Relaxed structures: TiSnSe2Te2

One point defect at a time was put into TiSnSe2Te2: Sn-on-Ti antisite; Se vacancy; Sn interstitial. The perfect cell has 24 atoms. Its lattice was held, and the atoms relaxed.

TiSnSe2Te2 (P2/m), relaxed in r2SCAN+D3(BJ):
{"group": "P2/m", "cell": {"a": 6.408, "b": 3.733, "c": 6.905, "beta": 91.68}, "sites": [["Se", "2n", 0.2216, 0.5, 0.1608], ["Sn", "1f", 0, 0.5, 0.5], ["Te", "2m", 0.2818, 0, 0.6973], ["Ti", "1a", 0, 0, 0]]}

A neutral Sn-on-Ti antisite in TiSnSe2Te2 (P2/m), 24-atom cell, relaxed in r2SCAN+D3(BJ):
{"group": "C2/m", "cell": {"a": 12.816, "b": 14.933, "c": 9.282, "beta": 131.96}, "sites": [["Se", "8j", 0.0245, 0.3776, 0.8314], ["Se", "8j", 0.0401, 0.1335, 0.8425], ["Sn", "2a", 0, 0, 0], ["Sn", "8j", 0.2325, 0.1263, 0.4896], ["Te", "4i", 0.1989, 0.5, 0.6763], ["Te", "4i", 0.2058, 0, 0.6989], ["Te", "8j", 0.2078, 0.2543, 0.696], ["Ti", "2b", 0, 0.5, 0], ["Ti", "4g", 0, 0.2612, 0]]}

A neutral Sn-on-Ti antisite in TiSnSe2Te2 (P2/m), 24-atom cell, relaxed in rVV10:
{"group": "C2/m", "cell": {"a": 12.451, "b": 15.015, "c": 9.476, "beta": 130.32}, "sites": [["Se", "8j", 0.1908, 0.3784, 0.1582], ["Se", "8j", 0.2005, 0.1371, 0.149], ["Sn", "2a", 0, 0, 0], ["Sn", "8j", 0.236, 0.3731, 0.5111], ["Te", "4i", 0.0033, 0.5, 0.7007], ["Te", "4i", 0.0163, 0, 0.3285], ["Te", "8j", 0.0024, 0.2408, 0.3006], ["Ti", "2b", 0, 0.5, 0], ["Ti", "4g", 0, 0.2622, 0]]}

A neutral Se vacancy in TiSnSe2Te2 (P2/m), 24-atom cell, relaxed in r2SCAN+D3(BJ):
23
Lattice="-6.9767 0 -6.5311 6.8314 0 -6.2837 0.0727 -7.4666 6.4074" pbc="T T T"
Se 0.937 -1.833 -7.825
Sn -3.578 -1.843 -6.57
Ti -0.03 -3.823 -6.529
Sn 3.326 -1.89 -6.447
Ti -0.248 -0.349 -6.184
Se -1.073 -5.6 -4.956
Se -1.246 -2.056 -4.912
Te -4.885 -3.705 -4.777
Se 5.658 -1.678 -4.788
Te 2.019 -0.029 -4.654
Te 2.038 -3.739 -4.622
Te -2.01 -7.434 -1.809
Te -2.01 -3.766 -1.809
Te 4.742 -7.419 -1.717
Te 4.742 -3.781 -1.717
Se -5.74 -5.6 -1.595
Se 1.01 -1.901 -1.418
Sn -3.332 -5.6 0.018
Sn 3.653 -5.6 0.234
Ti -0.175 -3.384 0.223
Se -0.87 -5.6 1.271
Te -4.793 -7.461 1.662
Ti 0.115 -7.377 6.285

A neutral Se vacancy in TiSnSe2Te2 (P2/m), 24-atom cell, relaxed in rVV10:
23
Lattice="-7.1664 0 -6.1995 7.285 0 -6.2508 -0.0593 -7.5075 6.2252" pbc="T T T"
Se 1.033 -1.834 -7.708
Ti 0.103 -3.851 -6.375
Sn 3.579 -1.906 -6.433
Sn -3.647 -1.848 -6.407
Ti -0.121 -0.357 -6.009
Se -0.941 -5.631 -4.756
Se -1.15 -2.06 -4.72
Se 6.076 -1.694 -4.745
Te -4.995 -3.69 -4.472
Te 2.23 -0.064 -4.497
Te 2.196 -3.718 -4.434
Te -5.03 -0.035 -4.408
Te 5.013 -7.425 -1.874
Te 5.013 -3.836 -1.874
Te -2.094 -7.397 -1.775
Te -2.094 -3.865 -1.775
Se 0.974 -1.92 -1.483
Se -6.02 -5.631 -1.448
Sn 3.83 -5.631 0.183
Ti -0.18 -3.397 0.216
Sn -3.401 -5.631 0.296
Se -0.81 -5.631 1.366
Ti -0.016 -7.41 6.075

A neutral Sn interstitial in TiSnSe2Te2 (P2/m), 24-atom cell, relaxed in r2SCAN+D3(BJ):
25
Lattice="-6.9767 0 -6.5311 6.8314 0 -6.2837 0.0727 -7.4666 6.4074" pbc="T T T"
Te -2.153 -0.018 -8.266
Se 1.005 -1.871 -7.8
Sn -3.526 -1.882 -6.52
Ti -0.067 -3.756 -6.424
Sn 3.378 -1.851 -6.397
Ti -0.11 -0.094 -6.342
Se -1.191 -1.909 -5.004
Se -1.05 -5.6 -4.919
Se 5.713 -1.824 -4.88
Te -4.934 -0.133 -4.742
Te -4.885 -3.678 -4.648
Te 1.97 -3.6 -4.619
Te 2.019 -0.056 -4.524
Sn 3.235 -5.6 -3.011
Te -2.08 -3.716 -1.859
Te -2.023 -0.101 -1.84
Te 4.881 -3.633 -1.717
Se -5.876 -5.6 -1.605
Se 1.078 -1.863 -1.393
Se 1.083 -5.6 -1.316
Sn -3.505 -5.6 -0.279
Ti -6.898 -7.444 -0.141
Ti -0.037 -3.639 0.065
Sn 3.536 -5.6 0.387
Se -1.129 -5.6 1.388

A neutral Sn interstitial in TiSnSe2Te2 (P2/m), 24-atom cell, relaxed in rVV10 (doubtful: this method may have relaxed the cell to another structure than the given one):
25
Lattice="-7.1664 0 -6.1995 7.285 0 -6.2508 -0.0593 -7.5075 6.2252" pbc="T T T"
Se 1.165 -1.821 -7.666
Ti 0.106 -3.739 -6.325
Sn -3.533 -1.92 -6.292
Sn 3.693 -1.834 -6.317
Ti -0.007 -0.049 -6.143
Se 6.174 -1.807 -4.864
Se -0.922 -5.631 -4.8
Se -1.052 -1.946 -4.839
Te 2.178 -3.645 -4.474
Te -5.048 -0.108 -4.449
Te -5.061 -3.657 -4.309
Te 2.165 -0.097 -4.335
Sn 3.328 -5.631 -2.497
Te 5.262 -3.507 -2.013
Te -1.964 -0.247 -1.988
Te -2.136 -7.472 -1.85
Te -2.136 -3.79 -1.85
Se -6.13 -5.631 -1.509
Se 0.811 -5.631 -1.461
Se 1.106 -1.933 -1.441
Sn -3.679 -5.631 -0.098
Ti 0.047 -0.015 -0.1
Ti -0.066 -3.705 0.082
Sn 3.691 -5.631 0.556
Se -1.11 -5.631 1.458
